Relaxed structures from a DFT study of B on O's site in GeO2 (P42/mnm)

They can include metastable forms and reference structures, such as a clean host or a free molecule. Learned potentials proposed many of the starting structures, and made any amorphous part.

A periodic cell (BGe32O63, charge -1), relaxed in r2SCAN:
96
Lattice="0 8.8233 -5.7402 8.8233 0 -5.7402 -8.8233 0 -5.7402" pbc="T T T"
O 0.801 7.87 -15.726
O 3.064 7.486 -14.351
Ge -4.402 8.82 -14.351
Ge -0.004 4.421 -14.35
O -1.358 7.47 -14.336
O 0.846 3.599 -12.92
O -0.876 5.28 -12.913
Ge -2.208 6.617 -12.91
Ge 2.212 6.62 -12.917
O -3.547 7.947 -12.911
O 0.847 7.946 -12.904
O 5.275 7.966 -12.918
O -1.318 3.034 -11.481
Ge -0.003 4.434 -11.481
O -3.07 5.752 -11.481
O 1.359 5.764 -11.481
O -5.796 7.511 -11.482
O -1.351 7.476 -11.481
O 3.069 7.486 -11.482
O 7.456 7.459 -11.481
Ge -0.005 8.819 -11.48
O -3.549 3.554 -10.05
O -5.269 5.277 -10.05
O -0.876 5.281 -10.051
Ge -2.208 6.618 -10.052
O -3.547 7.947 -10.051
O 0.848 7.947 -10.058
O -0.949 0.806 -9.988
Ge -2.204 2.196 -10.038
Ge 2.22 2.228 -10.04
O 0.847 3.602 -10.041
O 5.309 3.585 -10.034
O 3.583 5.31 -10.035
Ge -6.628 6.621 -10.037
Ge 2.212 6.621 -10.045
Ge 6.615 6.615 -10.029
O 5.276 7.965 -10.046
Ge 0.007 0.008 -8.599
O -3.089 1.371 -8.599
O 5.733 1.371 -8.623
O -5.758 3.069 -8.618
O -1.34 3.068 -8.611
O 3.066 3.069 -8.605
Ge -4.41 4.415 -8.611
Ge -0.005 4.423 -8.613
Ge 4.414 4.416 -8.612
O -7.452 5.731 -8.599
O 1.372 5.732 -8.623
O -3.067 5.756 -8.619
O 5.756 5.757 -8.603
O -1.357 7.47 -8.626
O 3.066 7.486 -8.612
Ge -4.404 8.821 -8.613
O 1.342 1.342 -8.544
O -5.219 0.85 -7.182
O -0.877 0.85 -7.163
O 3.564 0.863 -7.174
Ge -6.599 2.22 -7.185
Ge -2.204 2.214 -7.177
Ge 2.197 2.198 -7.169
Ge 6.619 2.196 -7.185
O -3.515 3.584 -7.188
O 0.859 3.565 -7.173
O 5.274 3.554 -7.173
O -5.239 5.311 -7.188
O -0.858 5.278 -7.177
O 3.555 5.277 -7.172
Ge -2.209 6.616 -7.193
Ge 2.196 6.621 -7.186
O 0.801 7.87 -7.237
Ge -4.39 0.001 -5.741
Ge 4.414 0.006 -5.741
B -7.515 1.301 -5.741
O 1.343 1.343 -5.742
O -3.058 1.36 -5.741
O 5.753 1.355 -5.741
O -5.676 3.15 -5.741
O -1.339 3.071 -5.741
O 3.062 3.065 -5.742
Ge -4.39 4.435 -5.741
Ge 0.006 4.416 -5.74
Ge 4.411 4.412 -5.741
O -3.054 5.77 -5.741
O 1.355 5.753 -5.741
Ge -0.054 8.768 -5.74
O -5.224 0.849 -4.302
O -0.877 0.851 -4.318
O 3.565 0.863 -4.309
Ge -2.204 2.214 -4.305
Ge 2.198 2.198 -4.315
O 0.861 3.563 -4.309
O -0.858 5.277 -4.304
Ge 0.007 0.007 -2.882
O 1.343 1.342 -2.939
O -1.34 3.067 -2.871
O -0.949 0.806 -1.494

A periodic cell (BGe32O63, charge +1), relaxed in r2SCAN:
96
Lattice="0 8.8233 -5.7402 8.8233 0 -5.7402 -8.8233 0 -5.7402" pbc="T T T"
O 1.102 8.054 -15.538
O -1.351 7.489 -14.36
O 0.843 3.477 -12.9
O -0.832 5.271 -12.919
Ge -2.204 6.618 -12.925
Ge 2.212 6.633 -12.892
O -3.633 7.951 -12.884
O 0.841 7.957 -12.911
O 5.301 7.963 -12.889
O 3.031 3.05 -11.491
O -1.374 3.074 -11.497
Ge -0.001 4.406 -11.476
O -3.034 5.73 -11.506
O 1.363 5.736 -11.488
O -1.366 7.495 -11.502
O 3.067 7.489 -11.475
O 7.457 7.462 -11.479
O -6.113 7.904 -11.405
Ge 2.155 2.055 -10.066
O 0.814 3.478 -10.082
O -3.553 3.566 -10.061
O -5.218 5.336 -10.085
O 3.572 5.304 -10.066
Ge -2.2 6.609 -10.075
Ge 2.203 6.617 -10.063
O -3.599 7.899 -10.086
O 0.852 7.958 -10.096
O -0.884 0.861 -10.036
Ge -2.218 2.205 -10.048
O 5.249 3.56 -10.048
O -0.843 5.279 -10.05
Ge -6.589 6.543 -9.956
Ge 6.586 6.608 -10.04
O 5.256 7.967 -10.036
O -5.738 3.146 -8.702
O 1.396 5.672 -8.669
O -1.427 7.527 -8.663
Ge -0.04 0.053 -8.57
O -3.081 1.352 -8.599
O -1.364 3.079 -8.614
O 3.017 3.084 -8.638
O 7.45 3.116 -8.62
Ge -4.366 4.45 -8.621
Ge 0.016 4.38 -8.63
Ge 4.35 4.421 -8.624
Ge 8.81 4.405 -8.614
O -7.459 5.716 -8.572
O -3.045 5.751 -8.623
O 5.749 5.759 -8.604
O -5.667 7.415 -8.564
O 3.027 7.504 -8.608
Ge -4.349 8.801 -8.583
O 1.288 1.386 -8.504
O 0.695 7.794 -7.394
Ge -6.495 2.346 -7.284
O -5.279 0.925 -7.159
O -0.895 0.873 -7.156
O 3.575 0.866 -7.177
Ge -2.203 2.237 -7.182
Ge 2.224 2.231 -7.182
Ge 6.582 2.25 -7.192
O -3.572 3.543 -7.183
O 0.863 3.589 -7.155
O 5.219 3.56 -7.202
O -5.267 5.258 -7.178
O -0.828 5.302 -7.2
Ge -2.192 6.607 -7.201
Ge 2.098 6.624 -7.235
O 3.54 5.359 -7.147
Ge 0.005 0.009 -5.764
O 5.768 1.346 -5.751
Ge 4.419 4.42 -5.762
O -3.047 5.747 -5.755
Ge 4.41 0.012 -5.738
Ge -4.345 0.094 -5.713
O -3.026 1.375 -5.745
O 1.358 1.354 -5.749
O -1.363 3.112 -5.746
O 3.064 3.096 -5.748
Ge -4.409 4.417 -5.744
Ge -0.011 4.435 -5.745
O 1.358 5.833 -5.707
B -7.208 0.06 -5.175
O -0.832 0.907 -4.344
O 3.559 0.88 -4.305
Ge -2.204 2.245 -4.306
Ge 2.197 2.208 -4.342
O 0.855 3.568 -4.312
O -0.84 5.308 -4.305
O -5.083 0.929 -4.223
Ge -0.009 0.004 -2.957
Ge 4.393 0.006 -2.866
O -3.016 1.343 -2.874
O 1.391 1.355 -2.858
O -0.872 0.929 -1.547
Ge -0.19 0.018 -0.167

A periodic cell (BGe32O63, charge +3), relaxed in r2SCAN:
96
Lattice="0 8.8233 -5.7402 8.8233 0 -5.7402 -8.8233 0 -5.7402" pbc="T T T"
O 1.007 7.939 -15.6
O -1.294 7.54 -14.349
O 0.906 3.596 -12.878
O -0.867 5.253 -12.908
Ge -2.176 6.648 -12.908
Ge 2.228 6.667 -12.904
O -3.519 7.983 -12.917
O 0.923 8.038 -12.927
O 5.352 8.044 -12.904
O 1.01 1.184 -11.477
B -0.387 1.51 -11.477
O -1.117 2.846 -11.48
Ge -4.359 4.403 -11.481
Ge 0.079 4.522 -11.481
Ge 4.591 4.595 -11.481
O -3.053 5.794 -11.481
O 1.345 5.859 -11.481
O 5.84 5.873 -11.481
O -5.748 7.469 -11.481
O -1.291 7.49 -11.481
O 3.137 7.471 -11.481
O -0.89 0.926 -10.179
Ge 2.292 2.267 -10.13
O 0.907 3.596 -10.086
O 5.272 3.564 -10.095
O -5.241 5.225 -10.053
O 3.544 5.221 -10.099
O -0.866 5.253 -10.054
Ge -2.175 6.649 -10.054
Ge 2.228 6.667 -10.058
O 5.351 8.044 -10.057
Ge -2.3 2.215 -9.98
O -3.47 3.622 -10.037
Ge -6.477 6.555 -9.983
Ge 6.654 6.676 -10.001
O -3.519 7.983 -10.044
O 0.923 8.039 -10.035
O 1.345 1.44 -8.666
Ge -4.395 0.011 -8.609
Ge 0.04 0.1 -8.597
O -3.084 1.378 -8.563
O -5.69 3.07 -8.596
O -1.323 3.064 -8.605
O 3.131 3.068 -8.627
Ge -8.791 4.421 -8.606
Ge -4.384 4.421 -8.583
Ge 0.032 4.421 -8.616
Ge 4.438 4.419 -8.64
O -7.418 5.751 -8.579
O -3.057 5.8 -8.6
O 1.406 5.751 -8.643
O 5.767 5.799 -8.622
O -5.637 7.417 -8.577
O 3.186 7.417 -8.645
O -1.294 7.542 -8.612
O 1.008 7.94 -7.361
O -0.833 0.896 -7.174
O 3.545 0.853 -7.195
Ge -2.17 2.224 -7.153
Ge 2.232 2.234 -7.191
Ge 6.525 2.214 -7.241
O 0.917 3.629 -7.162
O 5.353 3.621 -7.185
O 3.582 5.224 -7.169
O -0.839 5.305 -7.193
Ge 2.347 6.555 -7.238
Ge -2.168 6.677 -7.22
O -5.285 0.829 -7.144
Ge -6.524 2.275 -7.094
O -3.552 3.565 -7.127
O -5.282 5.22 -7.123
Ge -4.36 -0.001 -5.741
Ge 0.053 0.026 -5.741
Ge 4.42 0.034 -5.741
O -3.035 1.364 -5.741
O 1.361 1.405 -5.741
O 5.689 1.461 -5.74
O -1.323 3.103 -5.741
O 3.134 3.059 -5.741
Ge -0.004 4.437 -5.741
O 1.248 5.982 -5.74
O -1.267 7.479 -5.74
Ge 0.397 8.059 -5.74
O -5.287 0.829 -4.338
O -0.831 0.897 -4.307
O 3.545 0.853 -4.287
Ge -2.17 2.224 -4.328
Ge 2.231 2.234 -4.292
O 0.917 3.63 -4.319
O -0.839 5.304 -4.289
Ge -4.394 0.011 -2.872
Ge 0.042 0.102 -2.884
O -3.083 1.377 -2.919
O -1.323 3.063 -2.876
O 1.347 1.442 -2.813
O -0.889 0.925 -1.3

A periodic cell (BGe32O63, charge -2, atomic moments summing to 0.6 μB), relaxed in r2SCAN:
96
Lattice="0 8.8233 -5.7402 8.8233 0 -5.7402 -8.8233 0 -5.7402" pbc="T T T"
O 0.782 7.846 -15.704
Ge -0.005 4.436 -14.351
O -1.365 7.464 -14.328
O 3.07 7.489 -14.348
Ge -4.392 8.822 -14.349
O 0.858 3.647 -12.946
O -0.884 5.282 -12.907
Ge -2.215 6.61 -12.909
Ge 2.213 6.62 -12.917
O -3.544 7.94 -12.905
O 0.847 7.943 -12.898
O 5.279 7.966 -12.913
O -1.339 3.046 -11.483
Ge 0.009 4.413 -11.481
O -3.079 5.746 -11.481
O 1.36 5.769 -11.481
O -5.779 7.487 -11.479
O -1.354 7.471 -11.481
O 3.073 7.488 -11.482
Ge -0.008 8.817 -11.481
Ge 2.206 2.193 -10.062
O -0.884 5.281 -10.057
Ge -2.214 6.61 -10.054
O -3.544 7.94 -10.056
O 0.848 7.944 -10.064
O -0.975 0.789 -9.963
Ge -2.193 2.192 -10.036
O -3.553 3.55 -10.048
O 0.85 3.637 -10.021
O 5.313 3.587 -10.033
O -5.275 5.272 -10.048
O 3.589 5.316 -10.034
Ge -6.633 6.632 -10.036
Ge 2.214 6.62 -10.046
Ge 6.622 6.625 -10.033
O 5.278 7.967 -10.049
Ge 0.002 0.003 -8.597
O -3.083 1.375 -8.6
O 5.743 1.374 -8.62
O -5.763 3.059 -8.609
O -1.34 3.073 -8.607
O 3.057 3.062 -8.613
Ge -4.418 4.407 -8.609
Ge -0.003 4.432 -8.614
Ge 4.405 4.406 -8.614
O -7.449 5.744 -8.602
O 1.374 5.741 -8.622
O -3.07 5.753 -8.613
O 5.753 5.754 -8.61
O -1.361 7.46 -8.635
O 3.071 7.486 -8.616
Ge -4.388 8.819 -8.611
O 1.333 1.33 -8.527
O 0.787 7.849 -7.259
O -0.88 0.849 -7.158
O -5.187 0.852 -7.202
O 3.569 0.863 -7.173
Ge -6.63 2.208 -7.16
Ge -2.205 2.215 -7.176
Ge 2.196 2.197 -7.174
Ge 6.63 2.192 -7.187
O 5.27 3.549 -7.174
O -3.51 3.589 -7.189
O 0.861 3.567 -7.172
O -5.237 5.315 -7.189
O -0.857 5.279 -7.173
O 3.549 5.272 -7.174
Ge -2.199 6.623 -7.19
Ge 2.191 6.632 -7.186
Ge -4.411 0.01 -5.741
Ge 4.415 0.013 -5.74
B -7.511 1.312 -5.741
O 1.342 1.343 -5.741
O -3.055 1.361 -5.741
O 5.752 1.358 -5.741
O -1.337 3.075 -5.741
O 3.061 3.063 -5.741
O -5.665 3.161 -5.741
Ge -4.391 4.433 -5.741
Ge 0.011 4.416 -5.742
Ge 4.407 4.409 -5.742
O -3.051 5.773 -5.741
O 1.357 5.753 -5.742
O -1.353 7.472 -5.741
Ge -0.018 8.807 -5.741
O -0.881 0.849 -4.324
O -5.176 0.86 -4.276
O 3.566 0.863 -4.31
Ge -2.204 2.215 -4.305
Ge 2.196 2.197 -4.308
O 0.861 3.569 -4.31
O -0.858 5.281 -4.309
O 1.329 1.333 -2.955
Ge 0.002 0.004 -2.885
O -1.336 3.072 -2.875
O -0.978 0.784 -1.519

A periodic cell (BGe32O63, atomic moments summing to 0.8 μB), relaxed in r2SCAN:
96
Lattice="0 8.8233 -5.7402 8.8233 0 -5.7402 -8.8233 0 -5.7402" pbc="T T T"
O 0.7 7.788 -15.566
O 3.033 7.504 -14.353
Ge -4.339 8.799 -14.373
O -1.426 7.517 -14.302
Ge -0.001 8.822 -14.252
O 0.818 3.473 -12.87
O -0.83 5.279 -12.908
Ge -2.2 6.593 -12.893
Ge 2.213 6.615 -12.9
O -3.594 7.884 -12.873
O 0.839 7.924 -12.855
O 5.265 7.958 -12.921
O -6.104 7.902 -11.571
O -1.379 3.084 -11.466
Ge -4.401 4.412 -11.47
Ge 0.006 4.411 -11.47
O -3.032 5.711 -11.467
O 1.378 5.736 -11.475
O -1.367 7.492 -11.467
O 3.071 7.496 -11.485
O 7.466 7.469 -11.474
Ge -0.162 0.027 -11.31
O 3.576 5.273 -10.05
O -5.271 5.36 -10.081
Ge 2.223 6.628 -10.067
O -3.603 7.917 -10.075
O 0.846 7.949 -10.052
O 5.304 7.955 -10.07
Ge -2.226 2.249 -10.027
Ge 2.205 2.217 -10.043
O 5.272 3.541 -10.046
O -3.599 3.553 -10.026
O 0.81 3.552 -10.032
O -0.847 5.303 -10.041
Ge -6.715 6.627 -9.986
Ge -2.199 6.617 -10.038
Ge 6.63 6.593 -10.018
O -0.864 0.926 -9.931
O 3.161 7.426 -8.656
O -3.001 1.335 -8.611
O -5.796 3.085 -8.589
O -1.369 3.119 -8.596
O 3.047 3.092 -8.598
O 7.47 3.083 -8.606
Ge -8.794 4.373 -8.584
Ge -4.461 4.42 -8.601
Ge -0.01 4.421 -8.607
Ge 4.421 4.398 -8.622
O -7.414 5.665 -8.555
O 1.375 5.727 -8.647
O 5.773 5.724 -8.599
O -3.061 5.753 -8.613
O -1.346 7.498 -8.595
O 1.36 1.307 -8.535
O 1.091 8.024 -7.426
O -5.041 0.937 -7.251
Ge 2.244 6.542 -7.264
O 3.585 0.881 -7.173
Ge -2.195 2.242 -7.176
Ge 2.205 2.206 -7.164
Ge 6.617 2.202 -7.173
O 5.254 3.538 -7.173
O -3.547 3.565 -7.187
O 0.862 3.579 -7.164
O -5.227 5.326 -7.17
O -0.828 5.317 -7.169
O 3.597 5.31 -7.152
Ge -2.224 6.612 -7.177
O -0.847 0.888 -7.126
Ge -6.642 2.05 -7.128
B -7.194 0.068 -6.336
Ge -4.324 0.087 -5.756
O -5.748 3.088 -5.767
O 1.372 5.828 -5.768
Ge 0.013 0.004 -5.716
Ge 4.419 0.012 -5.744
O 1.37 1.348 -5.73
O 5.785 1.339 -5.726
O -3 1.366 -5.735
O -1.349 3.111 -5.734
O 3.066 3.092 -5.74
Ge -4.412 4.402 -5.749
Ge 0.002 4.432 -5.734
O -3.037 5.739 -5.729
O -5.194 0.892 -4.308
O -0.879 0.873 -4.322
O 3.593 0.868 -4.303
Ge -2.193 2.236 -4.297
Ge 2.23 2.224 -4.301
O 0.871 3.583 -4.323
O -0.815 5.298 -4.278
O 1.307 1.379 -2.978
Ge -4.409 0.002 -2.876
Ge -0.026 0.053 -2.906
O -3.046 1.34 -2.877
O -0.87 0.868 -1.441

A periodic cell (BGe32O63, charge +2, atomic moments summing to 0.9 μB), relaxed in r2SCAN:
96
Lattice="0 8.8233 -5.7402 8.8233 0 -5.7402 -8.8233 0 -5.7402" pbc="T T T"
O 0.996 7.924 -15.601
O -1.288 7.549 -14.353
Ge 0.017 4.425 -14.346
Ge -4.387 8.817 -14.347
O 0.86 3.614 -12.898
O -0.878 5.274 -12.906
Ge -2.17 6.651 -12.906
Ge 2.225 6.66 -12.907
O -3.501 7.968 -12.915
O 0.923 8.034 -12.926
O 5.352 8.032 -12.899
O 0.971 1.152 -11.482
B -0.399 1.514 -11.481
O -1.13 2.85 -11.481
Ge -4.36 4.411 -11.481
Ge 0.07 4.519 -11.481
O -3.052 5.792 -11.481
O 1.346 5.851 -11.481
O 5.839 5.866 -11.481
O -5.748 7.465 -11.481
O -1.285 7.499 -11.481
O 3.132 7.466 -11.481
Ge -4.361 8.812 -11.481
O -0.91 0.935 -10.171
Ge 2.35 2.314 -10.123
O 0.861 3.614 -10.064
O 5.275 3.564 -10.092
O -5.229 5.241 -10.054
O 3.548 5.228 -10.095
O -0.878 5.274 -10.056
Ge -2.171 6.651 -10.055
Ge 2.225 6.66 -10.055
O 5.352 8.031 -10.062
Ge -2.304 2.216 -9.979
O -3.465 3.627 -10.043
Ge -6.484 6.554 -9.989
Ge 6.66 6.675 -10.001
O -3.501 7.968 -10.046
O 0.922 8.034 -10.036
O 1.363 1.443 -8.663
O -5.677 3.082 -8.654
Ge 0.053 0.111 -8.598
O -3.085 1.372 -8.565
O -1.341 3.072 -8.6
O 3.147 3.083 -8.567
Ge -4.382 4.423 -8.586
Ge 0.017 4.425 -8.616
Ge 4.443 4.423 -8.635
O -7.421 5.749 -8.583
O 1.403 5.748 -8.639
O -3.054 5.797 -8.598
O 5.77 5.798 -8.623
O -5.642 7.41 -8.576
O 3.18 7.411 -8.646
O -1.289 7.549 -8.608
Ge -4.387 8.818 -8.614
O 0.995 7.923 -7.361
O -5.26 0.787 -7.165
O 3.55 0.842 -7.192
O -0.83 0.899 -7.174
Ge -2.175 2.221 -7.155
Ge 2.234 2.232 -7.181
Ge 6.519 2.216 -7.242
O 0.904 3.622 -7.163
O 5.359 3.627 -7.177
O 3.594 5.241 -7.167
O -0.842 5.308 -7.188
Ge 2.339 6.554 -7.233
Ge -2.163 6.674 -7.22
Ge -6.476 2.312 -7.099
O -3.549 3.564 -7.129
O -5.277 5.227 -7.126
Ge 0.051 0.025 -5.741
Ge 4.417 0.03 -5.74
O -3.034 1.359 -5.74
O 1.362 1.399 -5.741
O 5.685 1.456 -5.74
O -1.328 3.102 -5.741
O 3.133 3.066 -5.741
Ge 0 4.435 -5.741
Ge -4.241 4.583 -5.74
O 1.261 5.959 -5.74
O -1.254 7.474 -5.74
Ge 0.397 8.118 -5.741
O -5.261 0.787 -4.316
O 3.55 0.842 -4.289
O -0.83 0.899 -4.308
Ge -2.174 2.222 -4.326
Ge 2.234 2.232 -4.3
O 0.904 3.623 -4.319
O -0.842 5.308 -4.293
Ge 0.052 0.111 -2.884
O -3.085 1.372 -2.916
O -1.341 3.072 -2.881
O 1.363 1.442 -2.819
O -0.911 0.934 -1.311

A periodic cell (BGe32O63, charge +5), relaxed in r2SCAN:
96
Lattice="0 8.8233 -5.7402 8.8233 0 -5.7402 -8.8233 0 -5.7402" pbc="T T T"
O 1.272 5.82 -14.369
O 2.961 7.515 -14.396
O -1.3 7.474 -14.342
O 0.824 3.557 -12.903
O -0.87 5.252 -12.895
Ge -2.188 6.59 -12.878
Ge 2.164 6.633 -12.901
O 5.282 7.944 -12.901
O -3.606 7.976 -12.869
O 0.821 7.984 -12.879
B -6.697 8.775 -12.126
O -1.341 2.997 -11.455
Ge -4.366 4.372 -11.477
Ge -0.026 4.403 -11.454
Ge 4.403 4.454 -11.465
O -3.061 5.757 -11.458
O 1.317 5.751 -11.477
O 5.762 5.782 -11.47
O 3.055 7.459 -11.482
O -5.955 7.67 -11.451
Ge 4.398 8.792 -11.466
O -1.358 7.482 -11.45
O 0.833 3.452 -10.057
O -5.191 5.265 -10.056
Ge 2.19 6.604 -10.064
Ge -2.292 2.223 -10.01
Ge 2.237 2.2 -9.981
O -3.544 3.562 -10.026
O 5.239 3.565 -10.043
O -0.867 5.219 -10.021
O 3.522 5.252 -10.037
Ge -6.508 6.425 -10
Ge -2.16 6.59 -10.019
Ge 6.597 6.579 -10.006
O -3.554 7.916 -9.984
O 5.296 7.945 -10.039
O 0.879 7.981 -10.014
O -0.858 0.81 -9.948
O -5.691 3.077 -8.661
Ge 4.416 0.006 -8.568
O 1.344 1.26 -8.607
O 5.741 1.359 -8.597
O -1.371 3.01 -8.59
O 3.05 3.056 -8.574
O 7.451 3.082 -8.594
Ge -0.026 4.342 -8.599
Ge -4.354 4.434 -8.581
Ge 4.409 4.408 -8.614
Ge 8.766 4.413 -8.616
O 1.297 5.714 -8.645
O -3.039 5.755 -8.597
O 5.74 5.78 -8.57
O 3.054 7.407 -8.582
O -1.274 7.463 -8.56
Ge 4.404 8.737 -8.628
O -3.149 1.342 -8.547
Ge -0.124 0.107 -8.41
Ge -6.601 2.425 -7.277
Ge 6.557 2.252 -7.173
O 0.868 3.544 -7.156
O 5.259 3.557 -7.175
O -0.85 5.247 -7.159
O -5.312 5.262 -7.188
Ge 2.179 6.403 -7.239
Ge -2.197 6.585 -7.173
O 3.55 0.84 -7.149
O -0.936 0.897 -7.056
Ge -2.251 2.249 -7.141
Ge 2.213 2.185 -7.142
O -3.581 3.57 -7.139
O 3.565 5.253 -7.135
O 1.042 8.077 -7.119
O -5.593 0.707 -7.039
Ge 8.451 0.145 -5.777
Ge -0.009 0.005 -5.678
O 1.333 1.347 -5.724
O 5.8 1.291 -5.717
O -3.104 1.404 -5.718
O -5.816 3 -5.742
O -1.376 3.071 -5.712
O 3.086 3.055 -5.726
Ge -0.04 4.369 -5.722
O 1.316 5.829 -5.697
O -1.256 7.431 -5.702
Ge -4.241 0.021 -5.638
O -7.465 0.929 -5.61
O 3.535 0.813 -4.271
O -5.241 0.864 -4.283
O -0.885 0.873 -4.288
Ge -2.221 2.24 -4.272
Ge 2.21 2.198 -4.326
O 0.877 3.584 -4.288
O -0.886 5.266 -4.302
Ge 0.002 0.04 -2.913
O 1.341 1.403 -2.847
O -0.88 0.912 -1.514

A periodic cell (BGe32O63, charge +4, atomic moments summing to 0.7 μB), relaxed in r2SCAN:
96
Lattice="0 8.8233 -5.7402 8.8233 0 -5.7402 -8.8233 0 -5.7402" pbc="T T T"
O 1.276 5.803 -14.356
O 2.973 7.515 -14.385
O -1.342 7.461 -14.346
O 0.819 3.568 -12.895
O -0.875 5.258 -12.897
Ge -2.195 6.591 -12.883
Ge 2.166 6.63 -12.896
O 5.261 7.94 -12.898
O -3.599 7.965 -12.871
O 0.831 7.97 -12.884
B -6.653 8.805 -12.152
O -1.365 3.033 -11.455
Ge -4.374 4.373 -11.472
Ge -0.036 4.408 -11.452
Ge 4.399 4.435 -11.466
O -3.063 5.757 -11.455
O 1.316 5.75 -11.47
O 5.738 5.757 -11.469
O -1.363 7.484 -11.452
O 3.051 7.46 -11.474
O -5.931 7.7 -11.457
Ge 4.39 8.801 -11.464
O 0.836 3.466 -10.058
O -5.224 5.285 -10.058
Ge 2.185 6.608 -10.058
O -0.913 0.885 -9.961
Ge -2.292 2.224 -10.014
Ge 2.252 2.213 -9.991
O 5.249 3.549 -10.037
O -3.563 3.565 -10.019
O -0.865 5.233 -10.018
O 3.522 5.244 -10.032
Ge -6.554 6.474 -9.997
Ge -2.161 6.592 -10.016
Ge 6.577 6.569 -10.011
O -3.548 7.913 -9.979
O 5.277 7.945 -10.038
O 0.867 7.988 -10.007
Ge 4.414 0.006 -8.565
O 1.364 1.289 -8.623
O 5.764 1.339 -8.586
O -1.387 3.042 -8.591
O -5.72 3.078 -8.643
O 3.057 3.064 -8.573
O 7.472 3.052 -8.58
Ge -0.029 4.346 -8.598
Ge -4.377 4.434 -8.581
Ge 4.414 4.398 -8.608
Ge 8.767 4.412 -8.612
O 1.295 5.72 -8.638
O -3.049 5.753 -8.597
O 5.728 5.765 -8.572
O 3.065 7.401 -8.585
O -1.285 7.462 -8.554
Ge 4.405 8.748 -8.623
Ge -0.067 0.04 -8.515
O -3.161 1.349 -8.547
O 3.539 0.841 -7.151
Ge -2.225 2.226 -7.155
Ge 6.582 2.217 -7.152
Ge -6.631 2.407 -7.247
O 0.867 3.55 -7.158
O 5.266 3.549 -7.171
O -0.855 5.25 -7.158
O -5.314 5.265 -7.185
Ge 2.188 6.411 -7.238
Ge -2.218 6.584 -7.168
O -5.542 0.71 -7.078
O -0.897 0.872 -7.126
Ge 2.206 2.186 -7.147
O -3.581 3.558 -7.145
O 3.564 5.252 -7.131
O 1.086 8.082 -7.116
Ge -0.011 0.005 -5.705
Ge 8.557 0.029 -5.664
O -7.384 1.057 -5.708
O 1.328 1.349 -5.726
O 5.749 1.321 -5.715
O -3.075 1.385 -5.725
O -5.792 3.024 -5.743
O -1.365 3.057 -5.718
O 3.078 3.053 -5.724
Ge -0.043 4.373 -5.724
O 1.314 5.833 -5.707
O -1.337 7.411 -5.711
Ge -4.223 0.012 -5.638
O 3.519 0.813 -4.267
O -5.214 0.877 -4.286
O -0.887 0.868 -4.293
Ge -2.214 2.233 -4.269
Ge 2.202 2.199 -4.319
O 0.872 3.585 -4.291
O -0.895 5.253 -4.299
Ge -0.022 0.052 -2.889
O 1.322 1.406 -2.844
O -0.857 0.851 -1.414

A periodic cell (BGe32O63, charge +2, atomic moments summing to 0.9 μB), relaxed in r2SCAN:
96
Lattice="0 8.8233 -5.7402 8.8233 0 -5.7402 -8.8233 0 -5.7402" pbc="T T T"
O 0.881 8.025 -15.811
O -1.338 7.441 -14.365
O 1.279 5.805 -14.32
Ge -0.045 8.808 -14.327
O -3.478 7.942 -12.954
O 0.838 3.653 -12.892
O -0.917 5.248 -12.911
Ge -2.186 6.564 -12.919
Ge 2.191 6.643 -12.899
O 0.834 7.969 -12.902
O 5.269 7.975 -12.908
O -1.36 3.072 -11.469
Ge -0.035 4.466 -11.47
Ge 4.45 4.484 -11.471
O -3.173 5.817 -11.469
O 1.305 5.806 -11.469
O 5.707 5.805 -11.467
O -5.81 7.316 -11.47
O -1.361 7.431 -11.469
O 3.069 7.475 -11.468
Ge -4.374 8.303 -11.462
Ge 8.672 8.685 -11.471
Ge -0.023 8.822 -11.47
O -0.851 0.867 -10.068
Ge 1.912 2.135 -10.057
Ge -2.235 2.223 -10.052
O -3.581 3.556 -10.034
O 5.342 3.623 -10.011
O 0.84 3.653 -10.045
O -5.357 5.212 -10.016
O -0.915 5.246 -10.029
O 3.498 5.242 -10.041
Ge -6.693 6.557 -10.012
Ge -2.187 6.558 -10.018
Ge 2.19 6.642 -10.038
Ge 6.562 6.583 -10.009
O -3.472 7.939 -9.976
O 0.831 7.966 -10.04
O 5.267 7.976 -10.025
O 3.03 2.963 -8.664
Ge -4.4 0.018 -8.606
Ge 4.426 0.014 -8.586
O -3.09 1.372 -8.595
O 5.728 1.372 -8.603
O -1.313 3.032 -8.633
O 7.506 3.033 -8.566
Ge -4.489 4.35 -8.588
Ge -0.03 4.424 -8.588
Ge 4.343 4.356 -8.608
Ge 8.793 4.423 -8.611
O -3.127 5.754 -8.612
O 1.28 5.803 -8.617
O 5.697 5.757 -8.586
O -1.338 7.436 -8.573
O -5.771 7.506 -8.645
O 3.052 7.504 -8.553
Ge -0.049 8.802 -8.617
O 1.251 1.326 -8.51
O -5.796 2.962 -8.527
O 3.531 0.844 -7.178
Ge 2.185 2.202 -7.16
Ge -2.173 2.255 -7.2
O -3.477 3.626 -7.188
O 0.861 3.585 -7.171
O 5.243 3.555 -7.163
O -5.324 5.248 -7.157
O -0.922 5.232 -7.162
O 3.468 5.211 -7.181
Ge -2.264 6.58 -7.189
Ge 2.131 6.558 -7.185
O -0.963 0.812 -7.145
Ge -6.953 2.11 -7.116
Ge 6.59 2.221 -7.146
O 0.876 8.023 -7.131
O -5.135 0.835 -6.918
B -4.673 1.707 -5.758
Ge 4.398 0 -5.727
O 5.738 1.343 -5.727
O 1.304 1.361 -5.723
O -3.227 1.506 -5.739
O -5.395 2.917 -5.738
O -1.326 3.022 -5.727
O 3.055 3.033 -5.726
Ge -0.026 4.395 -5.728
Ge 4.365 4.394 -5.728
O 1.247 5.776 -5.729
O -1.403 7.404 -5.729
O -5.132 0.825 -4.549
O -0.972 0.808 -4.316
O 3.532 0.843 -4.275
Ge 2.187 2.205 -4.28
Ge -2.18 2.252 -4.259
O 0.861 3.586 -4.285
O -0.922 5.235 -4.295
O 1.24 1.321 -2.948
O -0.86 0.863 -1.397
